Computed properties of Ti4RhCu (P4/mmm)

Ti4RhCu was built from Ti4NiCu (P4/mmm) by replacing Ni by Rh.

r2SCAN: meta-GGA DFT (our DFT code), gave the structure
PBEsol: plane-wave DFT (our DFT code), relaxed for itself

Computing times, on virtual CPUs of a shared AMD EPYC server
Method | k-points | One run
r2SCAN (our DFT code) | 12×12×4 | 50 s on 1 CPU
PBEsol (our DFT code) | 12×12×4 | 30 s on 1 CPU
OFR2 (VASP) | 12×12×4 | not given
LAK (VASP) | 12×12×4 | not given
HSE06 (our DFT code) | 10×10×3 | 47 s on 4 CPUs
HISS (our DFT code) | 10×10×3 | 37 s on 4 CPUs
One run is the wall time to compute the 6-atom cell from scratch, at fixed geometry with those k-points, plus any analysis of its bands, orbitals and charges, which differs between methods.

The plasma energy is the unscreened one, from the bands' slopes on the Fermi surface, which was sampled on a fine grid of its own, and not on the k-mesh. It is not the plasmon's energy, which is shifted by transitions between bands. Among metals that have been measured, Drude fits to optical data mostly come within 10% of such values for simple and noble metals. They are up to about 40% lower for transition metals and their compounds, and lower still for strongly correlated ones. The mean over directions is a root mean square, and can be far from the value in any one direction: here the values in the basal plane and along c differ by a factor of up to 1.7. The resistivity is only the part that phonons cause in a perfect, ordered crystal, by the Boltzmann equation with harmonic phonons and no thermal expansion. In tests, half of 74 compounds measured 1.1 to 2 times r2SCAN's value, or 1.2 to 2.1 times PBEsol's, in part from their defects. A quarter measured more, carbides often several times as much, and a few about a third less than was computed. The mean over directions is the inverse of the mean conductivity, and is near a polycrystal's value.

The crystal is tetragonal (P4/mmm). Its primitive cell in fractional coordinates:
a, b, c = 3.012, 3.012, 10.109 Å; α, β, γ = 90°, 90°, 90°
Ti 0 0 0.3371
Ti 0 0 0.6629
Ti 0.5 0.5 0.1588
Ti 0.5 0.5 0.8412
Rh 0 0 0
Cu 0.5 0.5 0.5

At 0 K, r2SCAN finds no imaginary vibration in a supercell of 192 atoms.

Property | Method and value
Formation energy (eV/atom) | r2SCAN gives −0.386, PBEsol gives −0.363
Volume per atom (Å³) | r2SCAN gives 15.29, PBEsol gives 14.93
Resistivity from phonons at 300 K (mean over directions), in μΩ cm | r2SCAN gives 23.3, PBEsol gives 22.9
Drude plasma energy (mean over directions), in eV | r2SCAN gives 3.38, PBEsol gives 3.40

It has no band gap in r2SCAN, and the states at the Fermi level are mainly Ti d. It has none in HSE06 or HISS either.